Relaxed structures: Bi2Se2Te

In a sheet of Bi2Se2Te, a fraction x of the Bi atoms was replaced by Sb. Every composition used one cell of 15 atoms with 6 of these sites, and the atoms and the in-plane lattice relaxed.

A sheet of Bi4Sb2Se6Te3, relaxed in PBE (GPAW):
15
Lattice="-0.0016 7.3242 0 -6.3438 -3.6607 0 0 0 20.1011" pbc="T T F"
Se -6.255 -1.271 6.434
Se -2.206 -1.272 6.419
Se -4.231 2.547 6.419
Bi -2.126 1.217 7.943
Sb -4.223 4.879 7.9
Bi -0.003 4.895 7.943
Te -6.34 -3.655 10.051
Te -4.233 -0.005 10.051
Te -2.116 3.663 10.051
Bi -4.229 2.43 12.158
Sb -0.008 2.446 12.202
Bi -2.105 6.108 12.158
Se -4.319 -2.389 13.667
Se -6.344 1.117 13.682
Se -2.024 1.273 13.682

A sheet of BiSbSe2Te, relaxed in PBE (GPAW):
15
Lattice="0 7.2853 0 -6.3141 -3.6427 0 0 0 19.9943" pbc="T T F"
Se -6.225 -1.266 6.372
Se -2.194 -1.266 6.372
Se -4.209 2.531 6.358
Bi -6.305 1.22 7.904
Bi -2.114 1.22 7.904
Sb -4.209 4.849 7.851
Te -6.313 -3.637 10.022
Te -4.209 -0.011 10.02
Te -2.106 3.648 10.022
Bi -4.209 2.417 12.102
Sb -0.011 2.433 12.117
Sb -2.094 6.076 12.117
Se -4.209 -2.319 13.588
Se -2.008 1.159 13.604
Se -0.097 4.802 13.604

A sheet of BiSb5Se6Te3, relaxed in PBE (GPAW):
15
Lattice="0 7.2153 0 -6.2486 -3.6076 0 0 0 19.7805" pbc="T T F"
Se -2.083 -1.203 6.3
Se -4.166 2.405 6.319
Se 0 2.405 6.319
Sb -4.155 -2.399 7.797
Sb -2.083 1.19 7.797
Sb -0.011 4.816 7.797
Te -6.241 -3.603 9.865
Te -4.173 0.004 9.865
Te -2.083 3.599 9.865
Bi -2.083 -1.203 11.96
Sb -4.166 2.405 11.99
Sb 0 2.405 11.99
Se -4.261 -2.46 13.496
Se -6.153 1.147 13.496
Se -2.083 1.313 13.496
